Relaxed structures: Sn2HfS6

Biaxial strain was applied to Sn2HfS6 in the (0001) plane. Positive strain is tensile. The atoms and the rest of the lattice relaxed, so that the only stress is the imposed one.

Sn2HfS6 (P-3m1), -1% biaxial strain in the (0001) plane, relaxed in r2SCAN+D3(BJ) (VASP):
{"group": "P-3m1", "cell": {"a": 3.609, "c": 17.858}, "sites": [["Hf", "1b", 0, 0, 0.5], ["S", "2d", "1/3", "2/3", 0.2507], ["S", "2d", "1/3", "2/3", 0.5806], ["S", "2d", "1/3", "2/3", 0.915], ["Sn", "2c", 0, 0, 0.1679]]}

Sn2HfS6 (P-3m1), -1% biaxial strain in the (0001) plane, relaxed in PBE+D3(BJ) (VASP):
{"group": "P-3m1", "cell": {"a": 3.607, "c": 17.494}, "sites": [["Hf", "1b", 0, 0, 0.5], ["S", "2d", "1/3", "2/3", 0.2535], ["S", "2d", "1/3", "2/3", 0.5829], ["S", "2d", "1/3", "2/3", 0.9178], ["Sn", "2c", 0, 0, 0.1678]]}

Sn2HfS6 (P-3m1), -2% biaxial strain in the (0001) plane, relaxed in r2SCAN+D3(BJ) (VASP):
{"group": "P-3m1", "cell": {"a": 3.572, "c": 17.963}, "sites": [["Hf", "1b", 0, 0, 0.5], ["S", "2d", "1/3", "2/3", 0.2511], ["S", "2d", "1/3", "2/3", 0.581], ["S", "2d", "1/3", "2/3", 0.915], ["Sn", "2c", 0, 0, 0.1681]]}

Sn2HfS6 (P-3m1), -2% biaxial strain in the (0001) plane, relaxed in PBE+D3(BJ) (VASP):
{"group": "P-3m1", "cell": {"a": 3.57, "c": 17.601}, "sites": [["Hf", "1b", 0, 0, 0.5], ["S", "2d", "1/3", "2/3", 0.254], ["S", "2d", "1/3", "2/3", 0.5834], ["S", "2d", "1/3", "2/3", 0.9177], ["Sn", "2c", 0, 0, 0.1681]]}

Sn2HfS6 (P-3m1), -3% biaxial strain in the (0001) plane, relaxed in r2SCAN+D3(BJ) (VASP):
{"group": "P-3m1", "cell": {"a": 3.536, "c": 18.062}, "sites": [["Hf", "1b", 0, 0, 0.5], ["S", "2d", "1/3", "2/3", 0.2515], ["S", "2d", "1/3", "2/3", 0.5814], ["S", "2d", "1/3", "2/3", 0.915], ["Sn", "2c", 0, 0, 0.1682]]}

Sn2HfS6 (P-3m1), -3% biaxial strain in the (0001) plane, relaxed in PBE+D3(BJ) (VASP):
{"group": "P-3m1", "cell": {"a": 3.534, "c": 17.7}, "sites": [["Hf", "1b", 0, 0, 0.5], ["S", "2d", "1/3", "2/3", 0.2545], ["S", "2d", "1/3", "2/3", 0.5838], ["S", "2d", "1/3", "2/3", 0.9177], ["Sn", "2c", 0, 0, 0.1684]]}

Sn2HfS6 (P-3m1), -3% biaxial strain in the (0001) plane, other dimensions held, relaxed in r2SCAN+D3(BJ) (VASP):
{"group": "P-3m1", "cell": {"a": 3.536, "c": 17.755}, "sites": [["Hf", "1b", 0, 0, 0.5], ["S", "2d", "1/3", "2/3", 0.2525], ["S", "2d", "1/3", "2/3", 0.5827], ["S", "2d", "1/3", "2/3", 0.9165], ["Sn", "2c", 0, 0, 0.168]]}

Sn2HfS6 (P-3m1), -3% biaxial strain in the (0001) plane, other dimensions held, relaxed in PBE+D3(BJ) (VASP):
{"group": "P-3m1", "cell": {"a": 3.534, "c": 17.381}, "sites": [["Hf", "1b", 0, 0, 0.5], ["S", "2d", "1/3", "2/3", 0.2554], ["S", "2d", "1/3", "2/3", 0.5852], ["S", "2d", "1/3", "2/3", 0.9195], ["Sn", "2c", 0, 0, 0.168]]}
